Relaxed structures: LaFeO3

In LaFeO3, one O atom in 24 (5-fold site) was replaced by H, As or Br. All runs used one cell of 40 atoms, in which the atoms and the lattice relaxed.

H substituting for O (5-fold site) in LaFeO3 (Pnma), 1 in 24, spin-polarized, relaxed in PBEsol:
40
Lattice="-5.4017 0 5.4672 5.4025 0 5.4679 5.4021 7.5146 0.0004" pbc="T T T"
O 1.38 0.283 1.393
O 1.38 3.475 1.393
O 2.709 5.63 2.389
Fe 2.7 0.097 2.745
La -0.047 1.879 2.723
Fe 2.7 3.66 2.745
La 5.383 5.636 2.734
Fe 2.701 7.506 2.741
H 2.697 1.879 2.944
O 1.36 3.898 4.066
O 4.005 3.896 4.104
O 6.749 3.994 4.068
O 1.347 7.278 4.067
O 4.021 7.279 4.103
O 6.762 7.374 4.067
O 0 1.879 5.172
O 5.399 1.879 5.172
Fe -0.001 0.013 5.464
Fe 5.404 0.013 5.465
La -2.683 1.879 5.49
La 2.719 1.879 5.501
Fe -0.001 3.745 5.464
Fe 5.404 3.744 5.465
La 2.685 5.61 5.454
La 8.087 5.662 5.454
O 0.003 5.636 5.782
O 5.405 5.636 5.782
O 1.391 0.218 6.832
O 1.391 3.539 6.832
O 4.047 0.219 6.866
O -1.345 0.284 6.896
O -1.345 3.473 6.896
O 4.047 3.538 6.866
O 2.71 5.641 7.857
La 0.079 1.879 8.19
Fe 2.701 3.766 8.208
La 5.383 5.636 8.201
O 2.701 1.879 8.51
O 4.021 3.993 9.571
O 4.005 7.376 9.571

As substituting for O (5-fold site) in LaFeO3 (Pnma), 1 in 24, spin-polarized, relaxed in PBEsol:
40
Lattice="-5.4372 0 5.4729 5.4418 0 5.4772 5.4395 7.849 0.0022" pbc="T T T"
O 1.509 3.85 1.207
O -1.211 0.252 1.553
O 2.741 6.042 2.398
Fe 2.701 4.128 2.686
La 5.322 5.901 2.722
Fe -2.725 0.011 2.751
La -0.079 1.962 2.914
As 2.8 1.962 3.07
O 6.699 4.107 3.938
O 1.228 4.29 3.951
O 6.667 7.483 3.953
O 3.956 4.344 4.187
O 3.937 7.681 4.199
O 5.454 1.962 5.169
O -0.109 1.962 5.299
Fe 5.453 3.944 5.437
La 2.606 5.92 5.417
La 8.045 5.853 5.42
La -2.711 1.962 5.529
Fe -0.013 3.962 5.484
Fe 5.426 7.812 5.486
O 0.043 5.894 5.743
O 5.483 5.88 5.745
La 2.948 1.962 5.833
O -3.928 0.074 6.68
O 1.5 0.251 6.754
O 1.5 3.673 6.754
O -1.256 0.025 6.951
O 4.231 3.672 7.03
O -1.256 3.9 6.951
O 2.743 5.731 7.873
La 0.218 1.962 8.135
Fe 2.717 3.914 8.228
La 5.324 5.873 8.197
Fe 2.703 7.646 8.161
O 2.73 1.962 8.528
O 6.701 7.666 9.413
O 3.939 4.093 9.674
O 3.958 7.43 9.662
Fe 5.456 7.829 10.912

As substituting for O (5-fold site) in LaFeO3 (Pnma), 1 in 24, spin-polarized, relaxed in r2SCAN (doubtful):
40
Lattice="-5.6146 0 5.6044 5.6122 0 5.6017 5.6134 8.0862 -0.0013" pbc="T T T"
O 1.692 3.908 1.077
O -1.143 0.351 1.618
O 2.889 6.159 2.34
Fe 2.752 4.265 2.768
La 5.401 6.063 2.826
La -0.084 2.022 2.996
As 2.848 2.022 3.128
O 6.794 4.365 3.948
O 1.188 4.456 3.976
O 6.801 7.674 3.975
O 4.016 4.503 4.405
O 9.629 7.627 4.404
O 4.009 7.782 4.382
O 5.638 2.022 5.157
O -0.254 2.022 5.317
La 8.206 6.043 5.538
La 2.592 6.086 5.539
Fe 5.614 4.065 5.579
La -2.775 2.022 5.663
Fe -0.033 4.091 5.651
Fe 5.581 8.038 5.65
La 3.121 2.022 5.943
O 0.111 6.064 6.017
O 5.724 6.065 6.016
O -3.922 0.135 6.682
O 1.626 0.362 6.788
O 1.626 3.681 6.788
O 4.469 3.692 7.22
O -1.124 0.124 7.253
O -1.124 3.919 7.253
O 2.888 5.97 7.943
La 0.205 2.022 8.291
Fe 2.768 4.059 8.428
La 5.4 6.066 8.429
Fe 2.751 7.865 8.371
Fe 8.381 8.07 8.426
O 2.773 2.022 8.794
O 6.793 7.765 9.551
O 4.008 4.347 9.985
Fe 5.612 8.064 11.182

Br substituting for O (5-fold site) in LaFeO3 (Pnma), 1 in 24, spin-polarized, relaxed in PBEsol:
40
Lattice="-5.4643 0 5.4994 5.4665 0 5.5014 5.4654 7.8475 0.001" pbc="T T T"
O 1.54 3.769 1.232
O -1.216 0.284 1.577
O 2.74 6.054 2.326
Fe 2.721 4.207 2.697
La 5.343 5.893 2.733
Fe -2.734 0.001 2.767
La -0.1 1.962 2.909
Br 2.796 1.962 3.128
O 6.732 4.126 3.947
O 1.253 4.294 3.949
O 6.718 7.477 3.95
O 3.959 4.373 4.19
O 3.953 7.645 4.212
O 5.434 1.962 5.141
O -0.126 1.962 5.264
La 8.06 5.832 5.42
La 2.595 5.94 5.419
La -2.685 1.962 5.544
Fe 5.47 3.941 5.463
Fe -0.01 3.958 5.506
Fe 5.455 7.813 5.507
O 0.059 5.891 5.817
O 5.524 5.881 5.818
La 2.956 1.962 5.92
O -3.924 0.155 6.732
O 1.502 0.309 6.8
O 1.502 3.615 6.8
O -1.268 0.102 7.026
O -1.268 3.822 7.026
O 4.251 3.639 7.078
O 2.741 5.717 7.826
La 0.248 1.962 8.196
La 5.344 5.878 8.234
Fe 2.722 7.564 8.197
Fe 2.733 3.923 8.268
O 2.755 1.962 8.603
O 6.733 7.645 9.448
O 3.955 4.126 9.712
O 3.96 7.398 9.69
Fe 5.471 7.83 10.963
